PdSnS (P213)

The starting structure is a calculated one, made by putting other elements into a structure from the Materials Project or the Crystallography Open Database and relaxing it with the learned potential PET-OMat.

The geometry is from r2SCAN (VASP, 450 eV cutoff) under symmetry constraints. Single-point runs followed with G0W0@r2SCAN (VASP). Values from PBEsol (VASP) and the machine-learned potential PET-OMAD-S follow a separate relaxation.

Computing times, on virtual CPUs of a shared Intel Xeon server
Method | k-points | One run
r2SCAN (VASP) | 4×4×4 | not given
r2SCAN (GPAW) | 4×4×4 | 13 min on 8 CPUs
PBEsol (VASP) | 4×4×4 | not given
SCAN+rVV10 (VASP) | 4×4×4 | not given
HSE06 (VASP) | 2×2×2 | not given
G0W0@r2SCAN (VASP) | 3×3×3 | not given
PET-OMAD-S | n/a | under 1 s on 1 CPU
One run is the wall time to compute the 12-atom cell from scratch, at fixed geometry with those k-points, plus any analysis of its bands, orbitals and charges, which differs between methods. Semilocal runs correct the energies, forces and stresses of HSE06 (VASP) for a coarse k-mesh, and a single run's time leaves them out.

The G0W0@r2SCAN k-mesh misses a band edge, which was reached by a step of 0.18 eV along the r2SCAN bands. The formation energy's elemental references include the S8 molecule.

data_PdSnS
_symmetry_space_group_name_H-M 'P213'
_symmetry_Int_Tables_number 198
_cell_length_a 6.174
_cell_length_b 6.174
_cell_length_c 6.174
_cell_angle_alpha 90
_cell_angle_beta 90
_cell_angle_gamma 90
loop_
_atom_site_label
_atom_site_fract_x
_atom_site_fract_y
_atom_site_fract_z
S1 0.1213 0.8787 0.3787
Pd1 0.0114 0.0114 0.0114
Sn1 0.3844 0.3844 0.3844

At 0 K, PBEsol finds no imaginary vibration at the zone centre.

Band gap (eV): r2SCAN gives 0.21, G0W0@r2SCAN gives 0.50, PBEsol gives 0.06
Formation energy (eV/atom): r2SCAN gives −0.546, PBEsol gives −0.563, PET-OMAD-S gives −0.567
Volume per atom (Å³): r2SCAN gives 19.61, PBEsol gives 18.99, PET-OMAD-S gives 18.96
Bulk modulus (GPa): PBEsol gives 112, PET-OMAD-S gives 106
Shear modulus (GPa): PBEsol gives 49, PET-OMAD-S gives 40
Debye temperature from elasticity (K): PBEsol gives 318, PET-OMAD-S gives 288